Relaxed structures: Ga4Al2PSb5

In Ga4Al2PSb5, a fraction x of the Sb atoms was replaced by Bi. Every composition used one cell of 12 atoms with 5 of these sites, and the atoms and the lattice relaxed.

Ga4Al2PSb5 (R3), relaxed in r2SCAN (VASP):
{"group": "R3", "cell": {"a": 7.366, "c": 21.05}, "sites": [["Al", "3a", 0, 0, 0.1618], ["Al", "3a", 0, 0, 0.8372], ["Ga", "3a", 0, 0, 0.5082], ["Ga", "9b", 0.0286, 0.6731, 0.331], ["P", "3a", 0, 0, 0.6244], ["Sb", "3a", 0, 0, 0.2883], ["Sb", "3a", 0, 0, 0.9626], ["Sb", "9b", 0.0011, 0.6594, 0.1242]]}

Ga4Al2PBi2Sb3 (P1), relaxed in PBEsol (VASP):
12
Lattice="-3.7121 7.0522 2.1297 3.7102 7.0509 2.1309 -0.002 7.0621 -4.2951" pbc="T T T"
Bi -1.17 11.475 -2.166
Ga -1.131 7.125 -1.953
Al 0.003 3.374 -0.055
Sb 0.003 0.73 -0.012
Ga 2.258 7.071 -0.03
P 0.022 7.966 -0.01
Ga 0.025 10.403 0.02
Bi -0.001 15.095 -0.012
Al -0.061 17.821 -0.02
Sb 2.428 11.507 0.058
Ga -1.103 7.134 1.942
Sb -1.293 11.458 2.057

Ga4Al2PBi3Sb2 (P1), relaxed in PBEsol (VASP):
12
Lattice="-3.7422 7.0901 2.1598 3.7194 7.0776 2.1614 -0.0128 7.0787 -4.3042" pbc="T T T"
Sb -1.166 11.55 -2.131
Ga -1.205 7.087 -1.909
Ga 2.223 7.149 -0.081
Bi -0.012 0.71 -0.001
Al -0.052 3.415 0.028
P -0.022 7.983 -0.019
Ga 0 10.423 -0.031
Bi -0.014 15.188 0.001
Sb 2.424 11.497 0.097
Al 0.007 17.927 0.064
Ga -1.073 7.143 1.974
Bi -1.297 11.516 2.097

Ga4Al2PBi4Sb (P1), relaxed in PBEsol (VASP):
12
Lattice="-3.7513 7.126 2.1807 3.7485 7.1247 2.1801 -0.0009 7.1127 -4.3194" pbc="T T T"
Sb -1.142 11.59 -2.142
Ga -1.21 7.161 -1.897
Ga 2.235 7.226 -0.065
Bi -0.009 0.701 0.011
P -0.031 8.027 0.01
Ga -0.027 10.463 -0.014
Bi -0.008 15.277 0.012
Al 0.059 18.021 0.026
Al 0.004 3.409 0.062
Bi 2.465 11.553 0.104
Ga -1.073 7.156 2.004
Bi -1.283 11.616 2.106

Ga4Al2PBi5 (R3), relaxed in PBEsol (VASP):
{"group": "R3", "cell": {"a": 7.543, "c": 21.485}, "sites": [["Al", "3a", 0, 0, 0.1584], ["Al", "3a", 0, 0, 0.8434], ["Bi", "3a", 0, 0, 0.0321], ["Bi", "3a", 0, 0, 0.7154], ["Bi", "9b", 0.0002, 0.6534, 0.8758], ["Ga", "3a", 0, 0, 0.4889], ["Ga", "9b", 0.0126, 0.7064, 0.3369], ["P", "3a", 0, 0, 0.3757]]}
